Relaxed structures: Cd7S6Se

In Cd7S6Se, one Cd atom in 14 (site 4 of 7) was replaced by Zn, In or Hg. All runs used one cell of 28 atoms, in which the atoms and the lattice relaxed.

Cd7S6Se (P1), relaxed in r2SCAN (our DFT code):
28
Lattice="0 -8.3642 -0.0012 9.1074 -2.0911 0.0022 -3.8321 4.1834 9.4994" pbc="T T T"
Se 4.805 -8.364 1.015
Se 4.805 -4.182 1.015
Cd 3.248 -6.273 1.382
Cd 3.248 -2.091 1.383
S -0.916 -4.182 2.381
S -0.916 0.001 2.382
Cd 6.786 -8.364 2.765
Cd 6.786 -4.182 2.766
S 2.386 -6.273 3.775
S 2.386 -2.09 3.775
Cd 0.965 -4.182 4.096
Cd 0.965 0.001 4.096
S 5.781 -4.181 5.102
S 5.781 0.001 5.103
Cd 4.354 -6.273 5.398
Cd 4.354 -2.09 5.399
S -0.022 -4.181 6.444
S -0.022 0.001 6.444
Cd -1.436 -2.09 6.817
Cd -1.436 2.092 6.817
S 3.37 -6.272 7.752
S 3.37 -2.09 7.753
Cd 1.946 -4.181 8.056
Cd 1.946 0.001 8.057
S -2.449 -2.09 9.154
S -2.449 2.092 9.155
Cd 5.235 -2.09 9.486
Cd 5.235 2.092 9.487

Cd7S6Se (P1), relaxed in PBEsol (our DFT code):
28
Lattice="0 -8.2883 -0.0018 9.0262 -2.0721 0.0016 -3.7984 4.1462 9.414" pbc="T T T"
Se 4.764 -8.288 1.004
Se 4.763 -4.144 1.005
Cd 3.217 -6.216 1.37
Cd 3.217 -2.072 1.371
S -0.908 -4.143 2.359
S -0.908 0.001 2.36
Cd 6.726 -8.288 2.741
Cd 6.726 -4.143 2.742
S 2.365 -6.215 3.741
S 2.364 -2.071 3.742
Cd 0.957 -4.143 4.057
Cd 0.957 0.001 4.058
S 5.729 -4.143 5.056
S 5.729 0.001 5.057
Cd 4.315 -6.215 5.349
Cd 4.315 -2.071 5.35
S -0.023 -4.142 6.384
S -0.023 0.002 6.385
Cd -1.423 -2.07 6.755
Cd -1.423 2.074 6.756
S 3.34 -6.215 7.681
S 3.34 -2.071 7.682
Cd 1.928 -4.143 7.981
Cd 1.928 0.001 7.982
S -2.428 -2.07 9.071
S -2.428 2.074 9.072
Cd 5.188 -2.07 9.4
Cd 5.188 2.074 9.401

Cd7S6Se (P1), relaxed in N12 (VASP):
28
Lattice="-0.0001 -8.3005 -0.0004 9.0395 -2.075 0.0018 -3.804 4.1506 9.4273" pbc="T T T"
Se 4.77 -8.303 1.006
Se 4.77 -4.152 1.006
Cd 3.223 -6.228 1.373
Cd 3.223 -2.078 1.373
S -0.911 -4.149 2.364
S -0.91 0.001 2.364
Cd 6.734 -8.299 2.747
Cd 6.734 -4.149 2.747
S 2.366 -6.224 3.747
S 2.366 -2.073 3.747
Cd 0.956 -4.148 4.064
Cd 0.956 0.002 4.065
S 5.736 -4.147 5.064
S 5.736 0.003 5.065
Cd 4.32 -6.222 5.359
Cd 4.32 -2.072 5.359
S -0.022 -4.15 6.395
S -0.022 0 6.395
Cd -1.425 -2.075 6.765
Cd -1.425 2.075 6.765
S 3.347 -6.228 7.694
S 3.347 -2.078 7.695
Cd 1.934 -4.154 7.992
Cd 1.934 -0.004 7.992
S -2.431 -2.074 9.085
S -2.431 2.076 9.085
Cd 5.197 -2.074 9.416
Cd 5.197 2.077 9.416

Zn substituting for Cd (site 4 of 7) in Cd7S6Se (P1), 1 in 14, relaxed in r2SCAN (our DFT code):
28
Lattice="0.0008 -8.3116 -0.0011 9.0407 -2.0788 0.003 -3.8035 4.1575 9.451" pbc="T T T"
Cd 8.991 -6.239 0.005
Se 4.805 -8.322 0.975
Se 4.816 -4.145 0.983
Cd 3.272 -6.231 1.405
Cd 3.236 -2.08 1.359
S -0.878 -4.166 2.404
S -0.925 0.01 2.397
Cd 6.708 -8.29 2.795
Cd 6.734 -4.179 2.806
S 2.381 -2.07 3.744
S 2.517 -6.24 3.847
Cd 1.023 -4.186 4.09
Cd 0.992 0.033 4.077
S 5.633 -4.278 5.105
S 5.623 0.121 5.096
Zn 4.317 -6.234 5.384
Cd 4.337 -2.079 5.367
S -0.028 -4.158 6.402
S -0.086 0.005 6.386
Cd -1.476 -2.102 6.786
Cd -1.487 2.105 6.765
S 3.408 -6.241 7.562
S 3.348 -2.069 7.708
Cd 1.964 -4.18 7.969
Cd 1.923 0.025 7.951
S -2.448 2.086 9.115
S -2.422 -2.084 9.15
Cd 5.153 2.082 9.434

Zn substituting for Cd (site 4 of 7) in Cd7S6Se (P1), 1 in 14, relaxed in PBEsol (our DFT code):
28
Lattice="0.0008 -8.2373 -0.0018 8.9642 -2.0602 0.0019 -3.7723 4.1211 9.3663" pbc="T T T"
Cd 8.915 -6.183 0.002
Se 4.763 -8.248 0.966
Se 4.775 -4.108 0.974
Cd 3.205 -2.062 1.349
Cd 3.24 -6.175 1.391
S -0.873 -4.128 2.381
S -0.916 0.01 2.373
Cd 6.653 -8.218 2.769
Cd 6.678 -4.139 2.78
S 2.359 -2.051 3.711
S 2.491 -6.183 3.81
Cd 0.982 0.032 4.038
Cd 1.011 -4.148 4.051
S 5.578 0.116 5.05
S 5.588 -4.234 5.058
Zn 4.281 -6.177 5.333
Cd 4.298 -2.06 5.319
S -0.029 -4.12 6.344
S -0.083 0.006 6.329
Cd -1.462 -2.081 6.723
Cd -1.472 2.084 6.704
S 3.377 -6.184 7.496
S 3.318 -2.051 7.64
Cd 1.946 -4.143 7.896
Cd 1.907 0.026 7.879
S -2.428 2.068 9.032
S -2.402 -2.064 9.066
Cd 5.111 2.065 9.347

Zn substituting for Cd (site 4 of 7) in Cd7S6Se (P1), 1 in 14, relaxed in N12 (VASP):
28
Lattice="0.0005 -8.2481 -0.0008 8.9768 -2.0626 0.0022 -3.7775 4.1253 9.3784" pbc="T T T"
Cd 8.93 -6.186 0.007
Se 4.768 -8.259 0.97
Se 4.777 -4.114 0.975
Cd 3.243 -6.186 1.394
Cd 3.21 -2.065 1.352
S -0.877 -4.131 2.386
S -0.915 0.009 2.374
Cd 6.665 -8.23 2.771
Cd 6.682 -4.141 2.782
S 2.361 -2.055 3.717
S 2.49 -6.192 3.816
Cd 0.982 0.03 4.045
Cd 1.009 -4.152 4.057
S 5.595 -4.24 5.065
S 5.588 0.116 5.055
Zn 4.285 -6.186 5.339
Cd 4.3 -2.063 5.33
S -0.079 0.004 6.339
S -0.028 -4.127 6.354
Cd -1.464 -2.084 6.731
Cd -1.472 2.085 6.711
S 3.383 -6.194 7.507
S 3.325 -2.058 7.653
Cd 1.948 -4.15 7.908
Cd 1.914 0.021 7.892
S -2.429 2.071 9.043
S -2.406 -2.063 9.076
Cd 5.124 2.069 9.356

In substituting for Cd (site 4 of 7) in Cd7S6Se (P1), 1 in 14, relaxed in r2SCAN (our DFT code):
28
Lattice="0.0095 -8.417 0.0069 9.1414 -2.1146 0.013 -3.841 4.205 9.5132" pbc="T T T"
Se 4.82 -8.426 1.039
Se 4.817 -4.205 1.03
Cd 3.275 -6.317 1.383
Cd 3.253 -2.11 1.391
S -0.927 -4.207 2.388
S -0.917 -0.001 2.369
Cd 6.83 -8.436 2.762
Cd 6.82 -4.213 2.759
S 2.388 -6.311 3.798
S 2.387 -2.11 3.787
Cd 0.951 -4.195 4.11
Cd 0.954 -0.021 4.098
S 5.816 -4.194 5.129
S 5.819 -0.046 5.123
In 4.409 -6.331 5.403
Cd 4.342 -2.119 5.426
S -0.018 -4.213 6.469
S 0.005 -0.007 6.464
Cd -1.409 -2.1 6.848
Cd -1.409 2.085 6.842
S 3.399 -6.311 7.77
S 3.391 -2.116 7.792
Cd 1.949 -4.2 8.089
Cd 1.966 -0.023 8.087
S -2.445 -2.102 9.178
S -2.452 2.096 9.169
Cd 5.299 -6.328 9.516
Cd 5.271 -2.119 9.52

In substituting for Cd (site 4 of 7) in Cd7S6Se (P1), 1 in 14, relaxed in PBEsol (our DFT code):
28
Lattice="0.0094 -8.3402 0.0078 9.0607 -2.0953 0.0116 -3.8087 4.1655 9.429" pbc="T T T"
Se 4.779 -8.35 1.028
Se 4.776 -4.168 1.02
Cd 3.246 -6.26 1.373
Cd 3.224 -2.092 1.378
S -0.909 -0.001 2.349
S -0.918 -4.169 2.365
Cd 6.771 -8.358 2.737
Cd 6.762 -4.176 2.734
S 2.36 -6.255 3.761
S 2.365 -2.091 3.752
Cd 0.942 -4.156 4.073
Cd 0.943 -0.023 4.063
S 5.768 -4.148 5.081
S 5.771 -0.051 5.075
In 4.369 -6.273 5.36
Cd 4.299 -2.099 5.377
S -0.019 -4.175 6.41
S 0.001 -0.008 6.406
Cd -1.398 -2.083 6.789
Cd -1.398 2.067 6.781
S 3.363 -6.254 7.715
S 3.361 -2.097 7.722
Cd 1.93 -4.16 8.014
Cd 1.945 -0.025 8.012
S -2.425 -2.084 9.098
S -2.431 2.076 9.087
Cd 5.253 -6.271 9.432
Cd 5.225 -2.101 9.434

In substituting for Cd (site 4 of 7) in Cd7S6Se (P1), 1 in 14, relaxed in N12 (VASP):
28
Lattice="0.0077 -8.3504 0.0062 9.0764 -2.096 0.0095 -3.8164 4.1717 9.4473" pbc="T T T"
Se 4.786 -8.361 1.026
Se 4.783 -4.174 1.019
Cd 3.25 -6.269 1.371
Cd 3.23 -2.095 1.381
S -0.92 -4.171 2.369
S -0.912 0.003 2.356
Cd 6.78 -8.361 2.741
Cd 6.77 -4.175 2.739
S 2.371 -6.263 3.77
S 2.367 -2.094 3.759
Cd 0.943 -4.163 4.078
Cd 0.944 -0.021 4.07
S 5.77 -4.162 5.089
S 5.773 -0.035 5.083
In 4.368 -6.276 5.374
Cd 4.309 -2.098 5.383
S -0.019 -4.18 6.419
S 0 -0.009 6.416
Cd -1.404 -2.085 6.8
Cd -1.401 2.069 6.792
S 3.371 -6.261 7.722
S 3.367 -2.098 7.732
Cd 1.931 -4.163 8.027
Cd 1.948 -0.025 8.025
S -2.433 -2.086 9.113
S -2.435 2.079 9.102
Cd 5.232 -2.099 9.449
Cd 5.253 2.073 9.445

Hg substituting for Cd (site 4 of 7) in Cd7S6Se (P1), 1 in 14, relaxed in r2SCAN (our DFT code):
28
Lattice="0 -8.3701 -0.0013 9.1137 -2.0925 0.0019 -3.835 4.1866 9.5048" pbc="T T T"
Se 4.806 -8.369 1.016
Se 4.805 -4.185 1.016
Cd 3.25 -6.278 1.382
Cd 3.25 -2.092 1.385
S -0.918 -4.184 2.38
S -0.915 0 2.38
Cd 6.792 -8.37 2.76
Cd 6.79 -4.184 2.759
S 2.369 -6.277 3.766
S 2.384 -2.092 3.777
Cd 0.961 -4.18 4.099
Cd 0.961 -0.003 4.101
S 5.798 -4.165 5.101
S 5.799 -0.018 5.103
Hg 4.368 -6.277 5.391
Cd 4.347 -2.092 5.405
S -0.023 -4.183 6.449
S -0.02 0 6.451
Cd -1.433 -2.092 6.825
Cd -1.431 2.094 6.827
S 3.365 -6.276 7.772
S 3.371 -2.092 7.76
Cd 1.945 -4.182 8.062
Cd 1.947 -0.001 8.064
S -2.452 -2.091 9.159
S -2.45 2.094 9.161
Cd 5.24 -2.091 9.491
Cd 5.242 2.094 9.491

Hg substituting for Cd (site 4 of 7) in Cd7S6Se (P1), 1 in 14, relaxed in PBEsol (our DFT code):
28
Lattice="0 -8.294 -0.0022 9.0322 -2.0735 0.0014 -3.801 4.1495 9.42" pbc="T T T"
Se 4.764 -8.293 1.007
Se 4.763 -4.147 1.007
Cd 3.217 -6.221 1.369
Cd 3.218 -2.073 1.373
S -0.91 -4.145 2.357
S -0.907 0 2.359
Cd 6.733 -8.294 2.737
Cd 6.731 -4.146 2.737
S 2.349 -6.219 3.733
S 2.364 -2.073 3.744
Cd 0.952 -4.142 4.06
Cd 0.953 -0.003 4.063
S 5.745 -4.13 5.056
S 5.746 -0.015 5.058
Hg 4.326 -6.22 5.345
Cd 4.31 -2.072 5.355
S -0.023 -4.144 6.389
S -0.02 0.001 6.392
Cd -1.42 -2.071 6.762
Cd -1.418 2.075 6.765
S 3.334 -6.218 7.702
S 3.341 -2.072 7.689
Cd 1.927 -4.143 7.988
Cd 1.929 -0.001 7.99
S -2.431 -2.071 9.075
S -2.429 2.076 9.078
Cd 5.193 -2.071 9.404
Cd 5.195 2.075 9.406

Hg substituting for Cd (site 4 of 7) in Cd7S6Se (P1), 1 in 14, relaxed in N12 (VASP):
28
Lattice="-0.0002 -8.3076 -0.0003 9.0481 -2.0766 0.0018 -3.8077 4.154 9.4341" pbc="T T T"
Se 4.77 -8.311 1.01
Se 4.77 -4.158 1.009
Cd 3.223 -6.235 1.372
Cd 3.224 -2.081 1.376
S -0.915 -4.148 2.362
S -0.909 0.004 2.362
Cd 6.744 -8.303 2.741
Cd 6.741 -4.146 2.741
S 2.347 -6.227 3.737
S 2.365 -2.075 3.75
Cd 0.949 -4.146 4.067
Cd 0.952 -0.001 4.069
S 5.758 -4.13 5.064
S 5.76 -0.019 5.065
Hg 4.333 -6.228 5.357
Cd 4.314 -2.074 5.365
S -0.022 -4.153 6.401
S -0.016 -0.002 6.403
Cd -1.421 -2.076 6.773
Cd -1.418 2.075 6.774
S 3.339 -6.233 7.722
S 3.35 -2.082 7.702
Cd 1.93 -4.154 8.002
Cd 1.936 -0.008 8.003
S -2.434 -2.077 9.089
S -2.432 2.076 9.091
Cd 5.204 -2.077 9.421
Cd 5.208 2.077 9.422
